Relaxed structures: WMo3SeTe7

Biaxial strain was applied to a sheet of WMo3SeTe7 in its plane. Positive strain is tensile. Only the atoms relaxed in the strained cells.

A sheet of WMo3SeTe7, relaxed in PBEsol (GPAW):
12
Lattice="6.2174 0 0 0 3.4131 0 0 0 23.619" pbc="T T F"
Te 5.602 0 6.446
Te 2.532 1.707 7.049
W 4.971 1.707 8.42
Mo 0.982 0 8.626
Te 3.417 0 9.94
Te 0.334 1.707 10.61
Te 3.493 1.707 13.112
Se 0.364 0 13.939
Mo 4.187 0 15.066
Mo 1.835 1.707 15.23
Te 5.672 1.707 16.685
Te 2.537 0 17.176

A sheet of WMo3SeTe7, +0.5% biaxial strain in its plane, relaxed in PBEsol (GPAW):
12
Lattice="6.249 0 0 0 3.4303 0 0 0 23.619" pbc="T T F"
Te 5.627 0 6.487
Te 2.541 1.715 7.094
W 4.995 1.715 8.455
Mo 0.985 0 8.66
Te 3.433 0 9.957
Te 0.334 1.715 10.637
Te 3.513 1.715 13.085
Se 0.368 0 13.919
Mo 4.211 0 15.033
Mo 1.846 1.715 15.195
Te 5.703 1.715 16.641
Te 2.553 0 17.136

A sheet of WMo3SeTe7, +1% biaxial strain in its plane, relaxed in PBEsol (GPAW):
12
Lattice="6.2801 0 0 0 3.4474 0 0 0 23.619" pbc="T T F"
Te 5.656 0 6.515
Te 2.552 1.724 7.125
W 5.022 1.724 8.477
Mo 0.989 0 8.682
Te 3.452 0 9.966
Te 0.336 1.724 10.652
Te 3.53 1.724 13.072
Se 0.37 0 13.906
Mo 4.232 0 15.012
Mo 1.853 1.724 15.173
Te 5.73 1.724 16.613
Te 2.565 0 17.106

A sheet of WMo3SeTe7, +1.5% biaxial strain in its plane, relaxed in PBEsol (GPAW):
12
Lattice="6.3112 0 0 0 3.4644 0 0 0 23.619" pbc="T T F"
Te 5.68 0 6.533
Te 2.56 1.732 7.146
W 5.045 1.732 8.489
Mo 0.99 0 8.695
Te 3.467 0 9.969
Te 0.335 1.732 10.658
Te 3.551 1.732 13.067
Se 0.376 0 13.902
Mo 4.257 0 15
Mo 1.865 1.732 15.161
Te 5.761 1.732 16.592
Te 2.581 0 17.088
